Relaxed structures: GaTaO4

In GaTaO4, every Ga atom was replaced by Al or In. Each began in the structure of GaTaO4, and the atoms and the lattice relaxed within its symmetry.

GaTaO4 (F-43m), relaxed in r2SCAN+D3(BJ)-ATM (our DFT code):
{"group": "F-43m", "cell": {"a": 8.421}, "sites": [["Ga", "4a", 0, 0, 0], ["O", "16e", 0.1242, 0.1242, 0.1242], ["Ta", "4c", 0.25, 0.25, 0.25]]}

GaTaO4 (F-43m), relaxed in OFR2 (VASP):
{"group": "F-43m", "cell": {"a": 8.442}, "sites": [["Ga", "4a", 0, 0, 0], ["O", "16e", 0.1241, 0.1241, 0.1241], ["Ta", "4c", 0.25, 0.25, 0.25]]}

GaTaO4 (F-43m), relaxed in LDA (SIESTA):
{"group": "F-43m", "cell": {"a": 8.388}, "sites": [["Ga", "4a", 0, 0, 0], ["O", "16e", 0.1244, 0.1244, 0.8756], ["Ta", "4d", 0.25, 0.25, 0.75]]}

AlTaO4 (F-43m), relaxed in r2SCAN (our DFT code):
{"group": "F-43m", "cell": {"a": 8.272}, "sites": [["Al", "4a", 0, 0, 0], ["O", "16e", 0.1218, 0.1218, 0.8782], ["Ta", "4d", 0.25, 0.25, 0.75]]}

AlTaO4 (F-43m), relaxed in r2SCAN+D3(BJ)-ATM (our DFT code):
{"group": "F-43m", "cell": {"a": 8.264}, "sites": [["Al", "4a", 0, 0, 0], ["O", "16e", 0.1217, 0.1217, 0.8783], ["Ta", "4d", 0.25, 0.25, 0.75]]}

AlTaO4 (F-43m), relaxed in OFR2 (VASP):
{"group": "F-43m", "cell": {"a": 8.292}, "sites": [["Al", "4a", 0, 0, 0], ["O", "16e", 0.1217, 0.1217, 0.8783], ["Ta", "4d", 0.25, 0.25, 0.75]]}

InTaO4 (F-43m), relaxed in r2SCAN (our DFT code):
{"group": "F-43m", "cell": {"a": 8.902}, "sites": [["In", "4a", 0, 0, 0], ["O", "16e", 0.1308, 0.1308, 0.1308], ["Ta", "4c", 0.25, 0.25, 0.25]]}

InTaO4 (F-43m), relaxed in PBEsol (our DFT code):
{"group": "F-43m", "cell": {"a": 8.898}, "sites": [["In", "4a", 0, 0, 0], ["O", "16e", 0.1308, 0.1308, 0.1308], ["Ta", "4c", 0.25, 0.25, 0.25]]}

InTaO4 (F-43m), relaxed in r2SCAN+D3(BJ)-ATM (our DFT code):
{"group": "F-43m", "cell": {"a": 8.894}, "sites": [["In", "4a", 0, 0, 0], ["O", "16e", 0.1308, 0.1308, 0.8692], ["Ta", "4d", 0.25, 0.25, 0.75]]}

InTaO4 (F-43m), relaxed in OFR2 (VASP):
{"group": "F-43m", "cell": {"a": 8.91}, "sites": [["In", "4a", 0, 0, 0], ["O", "16e", 0.1306, 0.1306, 0.8694], ["Ta", "4d", 0.25, 0.25, 0.75]]}

AlTaO4 (F-43m), held on the lattice of GaTaO4, relaxed in r2SCAN (our DFT code):
{"group": "F-43m", "cell": {"a": 8.429}, "sites": [["Al", "4a", 0, 0, 0], ["O", "16e", 0.1225, 0.1225, 0.8775], ["Ta", "4d", 0.25, 0.25, 0.75]]}

AlTaO4 (F-43m), held on the lattice of GaTaO4, relaxed in PBEsol (our DFT code):
{"group": "F-43m", "cell": {"a": 8.438}, "sites": [["Al", "4a", 0, 0, 0], ["O", "16e", 0.1227, 0.1227, 0.1227], ["Ta", "4c", 0.25, 0.25, 0.25]]}

AlTaO4 (F-43m), held on the lattice of GaTaO4, relaxed in r2SCAN+D3(BJ)-ATM (our DFT code):
{"group": "F-43m", "cell": {"a": 8.421}, "sites": [["Al", "4a", 0, 0, 0], ["O", "16e", 0.1225, 0.1225, 0.8775], ["Ta", "4d", 0.25, 0.25, 0.75]]}

AlTaO4 (F-43m), held on the lattice of GaTaO4, relaxed in OFR2 (VASP):
{"group": "F-43m", "cell": {"a": 8.442}, "sites": [["Al", "4a", 0, 0, 0], ["O", "16e", 0.1224, 0.1224, 0.8776], ["Ta", "4d", 0.25, 0.25, 0.75]]}

AlTaO4 (F-43m), held on the lattice of GaTaO4, relaxed in LDA (SIESTA):
{"group": "F-43m", "cell": {"a": 8.388}, "sites": [["Al", "4a", 0, 0, 0], ["O", "16e", 0.1228, 0.1228, 0.8772], ["Ta", "4d", 0.25, 0.25, 0.75]]}
